Relaxed structures: MgGeO3

In MgGeO3, one Mg atom in 6 was replaced by Ga, In or Au. All runs used one cell of 30 atoms, in which the atoms and the lattice relaxed.

MgGeO3 (Cmcm), relaxed in N12 (VASP):
{"group": "Cmcm", "cell": {"a": 2.799, "b": 9.293, "c": 6.892}, "sites": [["Ge", "4a", 0, 0, 0], ["Mg", "4c", 0, 0.2613, 0.25], ["O", "4c", 0, 0.0841, 0.75], ["O", "8f", 0, 0.3689, 0.5599]]}

Ga substituting for Mg in MgGeO3 (Cmcm), 1 in 6, spin-polarized, relaxed in r2SCAN (VASP):
30
Lattice="4.2462 4.7069 0.0071 -4.2462 4.7069 0.0071 0 0.0106 7.0096" pbc="T T T"
Ge 1.415 4.75 0.042
O -2.832 5.91 0.416
O -0.075 5.901 0.375
O 2.904 5.901 0.375
Mg -0.008 2.433 1.624
Mg -1.409 7.14 1.631
O -1.407 3.935 1.759
O 1.415 3.917 1.754
O -0.01 8.642 1.766
Ga 1.415 7.307 2.003
O -2.832 5.927 3.07
O -0.015 5.926 3.124
O 2.844 5.926 3.124
Ge -0.012 0.035 3.525
Ge -1.405 4.742 3.532
Ge 1.415 4.695 3.503
O -2.832 3.468 3.893
O -0.002 3.488 3.948
O 2.831 3.488 3.948
O 0.031 0.794 5.24
Mg 1.415 2.303 5.236
O -1.448 5.501 5.247
Mg -1.401 2.227 5.313
O 1.415 5.497 5.277
Mg -0.016 6.934 5.32
O -2.832 3.489 6.529
O 0.003 3.468 6.605
O 2.827 3.468 6.605
Ge -1.429 4.698 6.966
Ge 0.012 9.405 6.973

Ga substituting for Mg in MgGeO3 (Cmcm), 1 in 6, spin-polarized, relaxed in PBEsol (VASP):
30
Lattice="4.2628 4.7138 0.0081 -4.2628 4.7138 0.0081 0 0.012 7.0139" pbc="T T T"
Ge 1.42 4.75 0.039
O -2.843 5.932 0.41
O -0.054 5.925 0.394
O 2.894 5.925 0.394
Mg -0.002 2.44 1.646
Mg -1.421 7.154 1.654
O -1.427 3.92 1.755
O 1.42 3.916 1.756
O 0.005 8.634 1.763
Ga 1.42 7.283 2.001
O -2.843 5.947 3.067
O 0.009 5.951 3.103
O 2.832 5.951 3.103
Ge -0.01 0.037 3.522
Ge 1.42 4.693 3.511
Ge -1.413 4.75 3.53
O -2.843 3.466 3.9
O -0.004 3.487 3.94
O 2.844 3.487 3.94
O 0.018 0.806 5.242
Mg -1.414 2.242 5.305
Mg 1.42 2.3 5.276
O -1.44 5.52 5.25
O 1.42 5.507 5.277
Mg -0.009 6.956 5.313
O -2.843 3.487 6.539
O 0.007 3.472 6.611
O 2.833 3.472 6.611
Ge -1.432 4.708 6.975
Ge 0.009 9.422 6.983

Ga substituting for Mg in MgGeO3 (Cmcm), 1 in 6, spin-polarized, relaxed in N12 (VASP):
30
Lattice="4.2337 4.6825 0.0176 -4.2337 4.6825 0.0176 0 0.0262 6.9742" pbc="T T T"
Ge 1.41 4.728 0.05
O -2.823 5.885 0.414
O -0.063 5.878 0.395
O 2.884 5.878 0.395
Mg -0.004 2.442 1.6
Mg -1.409 7.124 1.617
O -1.418 3.892 1.759
O 1.41 3.889 1.756
O 0.005 8.575 1.776
Ga 1.41 7.236 2.046
O -2.823 5.904 3.055
O 0.013 5.907 3.092
O 2.808 5.907 3.092
Ge -0.011 0.05 3.503
Ge -1.402 4.733 3.521
Ge 1.41 4.658 3.501
O -2.823 3.46 3.89
O -0.002 3.484 3.944
O 2.823 3.484 3.944
O 0.018 0.818 5.212
Mg 1.41 2.285 5.241
O -1.431 5.5 5.229
Mg -1.404 2.225 5.289
O 1.41 5.489 5.262
Mg -0.009 6.908 5.307
O -2.823 3.488 6.504
O 0.006 3.471 6.591
O 2.815 3.471 6.591
Ge -1.426 4.688 6.946
Ge 0.013 9.37 6.964

In substituting for Mg in MgGeO3 (Cmcm), 1 in 6, relaxed in r2SCAN (VASP):
{"group": "Amm2", "cell": {"a": 7.008, "b": 8.596, "c": 9.478}, "sites": [["Ge", "4c", 0.2539, 0, 0.3294], ["Ge", "8f", 0.253, 0.1665, 0.8351], ["In", "2a", 0, 0, 0.5885], ["Mg", "2b", 0.5, 0, 0.0714], ["Mg", "4d", 0, 0.1613, 0.0964], ["Mg", "4e", 0.5, 0.1675, 0.5704], ["O", "2a", 0, 0, 0.2509], ["O", "2b", 0.5, 0, 0.4162], ["O", "4c", 0.1898, 0, 0.9643], ["O", "4c", 0.3106, 0, 0.704], ["O", "4d", 0, 0.1721, 0.7541], ["O", "4e", 0.5, 0.1659, 0.9181], ["O", "8f", 0.195, 0.1667, 0.4627], ["O", "8f", 0.3099, 0.1663, 0.202]]}

In substituting for Mg in MgGeO3 (Cmcm), 1 in 6, relaxed in PBEsol (VASP):
{"group": "Amm2", "cell": {"a": 7.016, "b": 8.621, "c": 9.5}, "sites": [["Ge", "4c", 0.2536, 0, 0.3296], ["Ge", "8f", 0.253, 0.1664, 0.835], ["In", "2a", 0, 0, 0.5889], ["Mg", "2b", 0.5, 0, 0.0712], ["Mg", "4d", 0, 0.1617, 0.0965], ["Mg", "4e", 0.5, 0.1673, 0.5701], ["O", "2a", 0, 0, 0.251], ["O", "2b", 0.5, 0, 0.416], ["O", "4c", 0.1905, 0, 0.9649], ["O", "4c", 0.3102, 0, 0.7031], ["O", "4d", 0, 0.1719, 0.754], ["O", "4e", 0.5, 0.1661, 0.9181], ["O", "8f", 0.1954, 0.1664, 0.4636], ["O", "8f", 0.309, 0.1663, 0.2014]]}

In substituting for Mg in MgGeO3 (Cmcm), 1 in 6, relaxed in N12 (VASP):
{"group": "Amm2", "cell": {"a": 6.971, "b": 8.564, "c": 9.438}, "sites": [["Ge", "4c", 0.2538, 0, 0.3294], ["Ge", "8f", 0.2529, 0.1662, 0.8351], ["In", "2a", 0, 0, 0.5882], ["Mg", "2b", 0.5, 0, 0.0696], ["Mg", "4d", 0, 0.1616, 0.0984], ["Mg", "4e", 0.5, 0.1675, 0.5684], ["O", "2a", 0, 0, 0.2506], ["O", "2b", 0.5, 0, 0.4166], ["O", "4c", 0.1903, 0, 0.9642], ["O", "4c", 0.3103, 0, 0.7043], ["O", "4d", 0, 0.172, 0.7538], ["O", "4e", 0.5, 0.1658, 0.9185], ["O", "8f", 0.1959, 0.1671, 0.4627], ["O", "8f", 0.3091, 0.1661, 0.2024]]}

Au substituting for Mg in MgGeO3 (Cmcm), 1 in 6, spin-polarized, relaxed in r2SCAN (VASP):
30
Lattice="4.2382 4.7542 -0.045 -4.2374 4.7535 -0.0454 0.0002 -0.067 7.0536" pbc="T T T"
O -0.012 5.93 0.332
O 2.828 5.931 0.325
O -2.833 5.973 0.42
Au 1.408 7.211 1.557
O 1.408 3.932 1.709
O -1.359 4.013 1.72
O -0.065 8.767 1.671
Mg -1.412 7.206 1.837
Mg -0.01 2.453 1.875
O -0.065 5.919 3.13
O 2.877 5.919 3.126
O -2.83 5.969 3.096
Ge -4.233 4.718 3.531
Ge -1.43 4.711 3.536
Ge 1.407 4.747 3.462
O 0 3.466 3.881
O 2.817 3.466 3.88
O -2.835 3.532 3.951
Mg 1.405 2.248 5.16
O 1.406 5.481 5.235
Mg -0.008 6.959 5.221
O 0.007 0.77 5.303
Mg -1.417 2.198 5.314
O -1.431 5.526 5.258
O -0.031 3.446 6.546
O 2.843 3.445 6.543
O -2.827 3.531 6.464
Ge 0.01 -0.047 7.016
Ge 1.407 4.618 6.985
Ge -1.434 4.716 6.973

Au substituting for Mg in MgGeO3 (Cmcm), 1 in 6, spin-polarized, relaxed in PBEsol (VASP):
30
Lattice="4.2447 4.759 -0.0415 -4.2512 4.7648 -0.0395 -0.0017 -0.0601 7.0565" pbc="T T T"
O -0.014 5.953 0.334
O 2.829 5.952 0.332
O -2.841 5.997 0.418
Au 1.402 7.223 1.567
O 1.405 3.937 1.717
O -1.372 4.019 1.725
O -0.07 8.78 1.683
Mg -1.422 7.221 1.821
Mg -0.022 2.458 1.861
O -0.068 5.938 3.137
O 2.878 5.936 3.135
O -2.842 5.987 3.106
Ge -4.246 4.731 3.542
Ge -1.438 4.727 3.542
Ge 1.406 4.754 3.467
O -0.009 3.468 3.889
O 2.822 3.467 3.887
O -2.844 3.533 3.957
Mg 1.411 2.256 5.187
O 1.406 5.494 5.243
Mg -0.009 6.974 5.23
O 0.005 0.778 5.308
Mg -1.42 2.212 5.284
O -1.437 5.541 5.268
O -2.844 3.54 6.475
O 2.842 3.45 6.564
O -0.036 3.452 6.566
Ge 0.008 -0.039 7.021
Ge 1.404 4.64 6.997
Ge -1.443 4.725 6.981
